Relaxed structures: WTe2

In WTe2, a fraction x of the Te atoms was replaced by Se. Every composition used one cell of 6 atoms with 4 of these sites, and the atoms and the lattice relaxed.

WTeSe (P63mc), relaxed in rev-vdW-DF2 (Quantum ESPRESSO):
{"group": "P6_3mc", "cell": {"a": 3.423, "c": 13.579}, "sites": [["Se", "2b", "1/3", "2/3", 0.8762], ["Te", "2b", "1/3", "2/3", 0.6173], ["W", "2b", "1/3", "2/3", 0.2565]]}
